Computed properties of Y3Sc3AsSe5 (Cm)

Y3Sc3AsSe5 was derived from Sc6AsS5 (C2/m) by replacing 50% of the Sc by Y in an ordered pattern, then replacing S by Se.

Structure relaxed by r2SCAN in our DFT code. Relaxed separately: the hybrid HSE06 (our DFT code), PBEsol (our DFT code) and the machine-learned potential PET-MAD-S 1.6.

Computing times, on virtual CPUs of a shared AMD EPYC server
Method | k-points | One run
r2SCAN (our DFT code) | 6×6×5 | 2.6 min on 1 CPU
PBEsol (our DFT code) | 6×6×5 | 98 s on 1 CPU
v2-sregTM (VASP) | 6×6×5 | not given
HSE06 (our DFT code) | 6×6×5 | 1.9 min on 8 CPUs
PET-MAD-S 1.6 | n/a | under 1 s on 1 CPU
One run is the wall time to compute the 12-atom cell from scratch, at fixed geometry with those k-points, plus any analysis of its bands, orbitals and charges, which differs between methods.

HSE06 tends to make a metal's bands too wide and its moments too large, so a GGA is often nearer to measurement. The density of states is a broadened average over interpolated bands, and can be 20% or more from the value at the Fermi level itself.

The crystal is monoclinic (Cm). Its primitive cell in extended XYZ format, in Å:
12
Lattice="3.4437 -5.9856 0.0044 3.4437 5.9856 0.0044 -2.2824 0 6.5038" pbc="T T T"
Se 2.182 0 3.218
Se 3.397 -2 0.038
Se 3.397 2 0.038
Se 2.37 -3.956 3.23
Se 2.37 3.956 3.23
Sc -0.059 0 4.972
Sc 1.109 1.93 1.55
Sc 1.109 -1.93 1.55
Y 4.661 0 1.606
Y 3.492 -1.913 4.924
Y 3.492 1.913 4.924
As 0.092 0 0.037

At 0 K, PET-MAD-S 1.6 finds no imaginary vibration at the zone centre.

Formation energy (eV/atom): r2SCAN gives −1.910, HSE06 gives −1.854, PBEsol gives −1.738, PET-MAD-S 1.6 gives −1.904
Volume per atom (Å³): r2SCAN gives 22.35, HSE06 gives 22.12, PBEsol gives 21.50, PET-MAD-S 1.6 gives 22.25
Bulk modulus (GPa): PET-MAD-S 1.6 gives 76
Density of states within 0.4 eV of E_F (states/eV per atom): r2SCAN gives 0.49, HSE06 gives 0.39, PBEsol gives 0.49

It has no band gap in r2SCAN, and the states at the Fermi level are mainly Sc d and Y d. It has none in HSE06 either.